Tetragonal Mn5Si2Al from first principles

This crystal was built from Mn5Ga2Al (I4/mmm) by replacing Ga by Si.

How was it computed?
We optimised the atoms and lattice with plane-wave PBEsol in VASP, keeping the symmetry. We then ran the hybrid HISS (our DFT code) on the result.

Computing times, on virtual CPUs of a shared AMD EPYC server
Method | k-points | One run
PBEsol (VASP) | 10×10×10 | not given
v2-sregTM (VASP) | 10×10×10 | not given
HISS (our DFT code) | 8×8×8 | 56 s on 12 CPUs
PBEsol+DMFT (w2dynamics) | 10×10×10 | not given
One run is the wall time to compute the 8-atom cell from scratch, at fixed geometry with those k-points, plus any analysis of its bands, orbitals and charges, which differs between methods. DMFT's k-points and times are for primitive cells, which can have fewer atoms, and one run covers its bands and all the iterations of its loop.

The cell's proportions changed by 32% as it relaxed. The formation energy's elemental references include antiferromagnetic fcc Mn. The anisotropy is the energy with the spins across an axis, as a mean over such directions, less that with them along it. Here that axis is the crystal's main axis of symmetry. It is the spin-orbit part alone, with no dipolar or shape energy, for a perfectly ordered crystal at 0 K, from the magnetic force theorem on a finer k-mesh than the one listed (in the first method, 17×17×17). In tests on 17 metals, PBEsol gave the measured sign for 16, but came within a factor of two for only 10. HISS tends to make a metal's bands too wide and its moments too large, so a GGA is often nearer to measurement. HISS is a doubly range-separated hybrid on PBE, with exact exchange only at middle range. Bulk Mn5Si2Al was computed with parallel spins. At its relaxed geometry under PBEsol, the lower of two antiparallel starts ends within 15 meV per magnetic atom, so the true order is left open.

Where are the atoms?
data_Mn5Si2Al
_symmetry_space_group_name_H-M 'I4/mmm'
_symmetry_Int_Tables_number 139
_cell_length_a 4.003
_cell_length_b 4.003
_cell_length_c 11.049
_cell_angle_alpha 90
_cell_angle_beta 90
_cell_angle_gamma 90
loop_
_atom_site_label
_atom_site_fract_x
_atom_site_fract_y
_atom_site_fract_z
Al1 0 0 0.5
Mn1 0 0 0
Mn2 0 0.5 0.1315
Si1 0 0 0.2481

What does the calculation predict?
Property | Method and value
Formation energy (eV/atom) | PBEsol gives −0.328
Spin moment per atom (μB) | PBEsol gives 0.65, HISS gives 2.03
Volume per atom (Å³) | PBEsol gives 11.06
Magnetocrystalline anisotropy (positive for an easy axis), in meV/atom | PBEsol gives −0.047

It has no band gap in PBEsol, and the states at the Fermi level are mainly Mn d. It has none in HISS either. r2SCAN in our DFT code has no result, as it relaxes the crystal to another structure. The hybrid HSE06 in our DFT code has no result, as its electronic state failed the program's own checks. Dynamical mean-field theory (PBEsol+DMFT in w2dynamics; U = 6 eV and J = 0.76 eV on Mn d) describes the paramagnet at 600 K. Such results depend on U and J. The paramagnet is a metal whose carriers scatter off the localised d electrons of Mn, so no mass enhancement is given. It has unscreened d moments of up to 2.2 μB.

What is known of its stability?
At 0 K, PBEsol in our DFT code finds no imaginary vibration at the zone centre.